Relaxed structures: WB2

In WB2, one B atom in 32 (site 2 of 3) was replaced by Br or Te. All runs used one cell of 48 atoms, in which the atoms and the lattice relaxed.

WB2 (P63/mmc), relaxed in GAM (VASP):
{"group": "P6_3/mmc", "cell": {"a": 2.987, "c": 13.796}, "sites": [["B", "2b", 0, 0, 0.25], ["B", "2c", "1/3", "2/3", 0.25], ["B", "4f", "1/3", "2/3", 0.0237], ["W", "4f", "1/3", "2/3", 0.6376]]}

WB2 (P63/mmc), relaxed in SOGGA (VASP):
{"group": "P6_3/mmc", "cell": {"a": 3.0, "c": 13.905}, "sites": [["B", "2b", 0, 0, 0.25], ["B", "2c", "1/3", "2/3", 0.25], ["B", "4f", "1/3", "2/3", 0.0235], ["W", "4f", "1/3", "2/3", 0.6358]]}

Te substituting for B (site 2 of 3) in WB2 (P63/mmc), 1 in 32, relaxed in r2SCAN (our DFT code):
48
Lattice="6.0061 -0.0087 -0.1987 -3.0106 5.197 0.1987 -0.4767 0.2752 15.0027" pbc="T T T"
B 3.277 1.549 -0.01
B 0.308 1.552 0.07
B 1.793 4.153 0.076
B -1.215 4.178 0.189
W 4.845 0.683 1.352
W 1.957 0.599 1.589
W 0.318 3.254 1.551
W 3.278 3.296 1.797
B 1.619 3.264 3.395
B 2.476 4.748 3.395
Te -0.274 1.888 3.736
B 2.586 1.984 3.99
B 2.506 0.282 4.064
B 3.98 2.89 4.249
B -1.938 4.559 4.189
B 0.962 4.633 4.335
W 3.984 1.142 5.731
W 2.447 3.775 5.747
W 1.089 1.101 5.84
W -0.51 3.77 5.93
B 2.548 1.987 7.323
B -0.442 1.984 7.422
B 1.054 4.58 7.448
B -1.96 4.591 7.522
B 4.093 1.103 7.907
B 1.078 1.107 8
B 2.578 3.7 7.978
B -0.422 3.695 8.105
W 2.638 1.93 9.557
W -0.355 1.934 9.662
W 1.122 4.54 9.656
W -1.866 4.541 9.756
B 4.193 1.038 11.092
B 1.197 1.038 11.191
B 1.191 2.772 11.211
B 2.692 3.634 11.163
B -1.818 2.779 11.313
B -0.315 3.64 11.291
B -0.317 5.371 11.331
B -3.318 5.373 11.41
W -0.26 1.879 12.833
W 2.737 1.9 12.766
W 1.27 4.455 12.843
W -1.79 4.47 12.964
B 4.31 0.973 14.236
B 1.31 0.973 14.407
B -0.201 3.572 14.435
B 2.788 3.579 14.425

Te substituting for B (site 2 of 3) in WB2 (P63/mmc), 1 in 32, relaxed in PBEsol (our DFT code):
48
Lattice="5.9898 -0.0119 -0.1913 -3.0053 5.1814 0.1913 -0.4596 0.2654 14.9282" pbc="T T T"
B 3.254 1.551 0.012
B 0.294 1.553 0.089
B 1.775 4.145 0.084
B -1.23 4.172 0.203
W 4.811 0.675 1.371
W 1.92 0.615 1.621
W 0.308 3.262 1.562
W 3.284 3.273 1.774
B 1.642 3.237 3.359
B 2.494 4.714 3.359
Te -0.255 1.87 3.722
B 2.517 0.27 4.037
B 2.588 1.959 3.964
B 3.974 2.875 4.214
B -1.915 4.545 4.155
B 0.974 4.607 4.273
W 3.986 1.128 5.69
W 2.455 3.752 5.702
W 1.101 1.088 5.804
W -0.497 3.75 5.881
B 2.557 1.973 7.281
B -0.427 1.969 7.374
B 1.062 4.556 7.399
B -1.943 4.565 7.472
B 4.094 1.09 7.869
B 2.58 3.68 7.937
B 1.088 1.095 7.963
B -0.41 3.675 8.06
W 2.643 1.919 9.511
W -0.347 1.923 9.611
W 1.129 4.517 9.606
W -1.854 4.517 9.702
B 4.191 1.026 11.044
B 1.202 1.029 11.136
B 2.693 3.615 11.116
B 1.195 2.757 11.159
B -0.306 3.623 11.236
B -1.805 2.765 11.261
B -0.31 5.348 11.272
B -3.303 5.352 11.35
W 2.734 1.882 12.71
W -0.251 1.868 12.778
W 1.269 4.437 12.786
W -1.776 4.458 12.902
B 4.299 0.966 14.18
B 1.307 0.969 14.345
B -0.2 3.559 14.371
B 2.786 3.561 14.356

Te substituting for B (site 2 of 3) in WB2 (P63/mmc), 1 in 32, relaxed in SOGGA (VASP):
48
Lattice="5.9866 -0.0137 -0.1879 -3.0051 5.1777 0.1879 -0.4523 0.2611 14.8855" pbc="T T T"
B 3.246 1.552 0.021
B 0.288 1.555 0.098
B 1.77 4.142 0.089
B -1.235 4.172 0.209
W 4.799 0.669 1.38
W 1.903 0.623 1.634
W 0.305 3.269 1.568
W 3.289 3.265 1.769
B 1.65 3.225 3.343
B 2.504 4.705 3.343
Te -0.248 1.865 3.716
B 2.592 1.947 3.946
B 2.524 0.264 4.022
B -1.905 4.541 4.134
B 3.972 2.871 4.196
B 0.979 4.599 4.239
W 3.99 1.122 5.667
W 2.459 3.744 5.676
W 1.106 1.082 5.784
W -0.491 3.744 5.855
B -0.42 1.964 7.348
B 2.562 1.968 7.256
B 1.065 4.549 7.371
B -1.938 4.557 7.444
B 4.097 1.086 7.848
B 1.093 1.09 7.942
B 2.582 3.673 7.916
B -0.406 3.669 8.036
W 2.647 1.915 9.488
W -0.343 1.919 9.586
W 1.133 4.51 9.581
W -1.85 4.51 9.675
B 4.193 1.021 11.016
B 1.205 1.025 11.106
B 1.198 2.752 11.129
B 2.694 3.608 11.088
B -1.8 2.76 11.23
B -0.303 3.617 11.204
B -0.307 5.341 11.239
B -3.298 5.346 11.317
W -0.248 1.865 12.742
W 2.735 1.875 12.675
W 1.269 4.431 12.749
W -1.771 4.454 12.863
B 4.298 0.963 14.144
B 1.306 0.967 14.308
B -0.2 3.555 14.332
B 2.787 3.555 14.314

Te substituting for B (site 2 of 3) in WB2 (P63/mmc), 1 in 32, relaxed in r2SCAN+SOC (our DFT code):
48
Lattice="6.0027 -0.0074 -0.1991 -3.0078 5.1948 0.1991 -0.477 0.2754 15.011" pbc="T T T"
B 3.277 1.549 -0.013
B 0.308 1.551 0.067
B 1.794 4.152 0.075
B -1.213 4.175 0.186
W 4.844 0.684 1.352
W 1.958 0.598 1.585
W 0.32 3.251 1.551
W 3.276 3.296 1.795
B 1.619 3.264 3.397
B 2.476 4.747 3.397
Te -0.275 1.888 3.741
B 2.582 1.985 3.998
B 2.502 0.284 4.063
B -1.939 4.56 4.197
B 3.976 2.891 4.253
B 0.962 4.632 4.337
W 3.981 1.142 5.734
W 1.089 1.1 5.845
W 2.447 3.774 5.755
W -0.509 3.77 5.933
B 2.547 1.988 7.33
B -0.442 1.984 7.428
B -1.959 4.589 7.529
B 1.053 4.579 7.455
B 4.09 1.104 7.91
B 1.077 1.107 8.004
B 2.576 3.7 7.983
B -0.422 3.694 8.109
W 2.636 1.931 9.561
W -0.354 1.933 9.666
W 1.121 4.54 9.66
W -1.864 4.54 9.76
B 4.191 1.039 11.097
B 1.196 1.038 11.197
B 1.191 2.772 11.218
B 2.691 3.634 11.17
B -1.817 2.778 11.319
B -0.315 3.639 11.297
B -0.317 5.37 11.338
B -3.316 5.371 11.417
W -0.259 1.878 12.841
W 2.737 1.9 12.773
W 1.268 4.455 12.85
W -1.788 4.468 12.972
B 4.308 0.974 14.243
B 1.31 0.973 14.412
B -0.2 3.571 14.442
B 2.787 3.578 14.432

Te substituting for B (site 2 of 3) in WB2 (P63/mmc), 1 in 32, relaxed in HSE06 (our DFT code):
48
Lattice="5.9897 -0.0075 -0.1994 -3.0013 5.1834 0.1994 -0.4789 0.2765 14.9458" pbc="T T T"
B 3.275 1.542 -0.006
B 0.313 1.545 0.073
B 1.792 4.141 0.08
B -1.205 4.164 0.193
W 4.84 0.683 1.347
W 0.321 3.238 1.546
W 1.962 0.592 1.59
W 3.262 3.293 1.816
B 1.603 3.268 3.394
B 2.454 4.742 3.394
Te -0.27 1.881 3.72
B 2.58 1.983 3.956
B 2.489 0.288 4.053
B 3.969 2.884 4.224
B -1.935 4.546 4.156
B 0.948 4.628 4.333
W 3.973 1.145 5.705
W 2.436 3.77 5.722
W 1.081 1.101 5.814
W -0.512 3.758 5.904
B 2.537 1.984 7.288
B -0.445 1.982 7.391
B 1.048 4.571 7.416
B -1.958 4.582 7.488
B 4.079 1.102 7.876
B 2.569 3.693 7.948
B 1.073 1.105 7.968
B -0.422 3.688 8.076
W 2.627 1.926 9.522
W -0.353 1.929 9.627
W 1.116 4.531 9.618
W -1.862 4.533 9.722
B 4.18 1.038 11.049
B 2.683 3.627 11.117
B 1.194 1.036 11.15
B 1.187 2.767 11.169
B -0.316 3.632 11.248
B -1.815 2.773 11.267
B -0.317 5.359 11.287
B -3.31 5.36 11.368
W 2.731 1.901 12.718
W -0.26 1.875 12.782
W 1.268 4.444 12.793
W -1.788 4.455 12.917
B 4.298 0.973 14.181
B 1.31 0.969 14.354
B -0.201 3.563 14.38
B 2.779 3.572 14.363
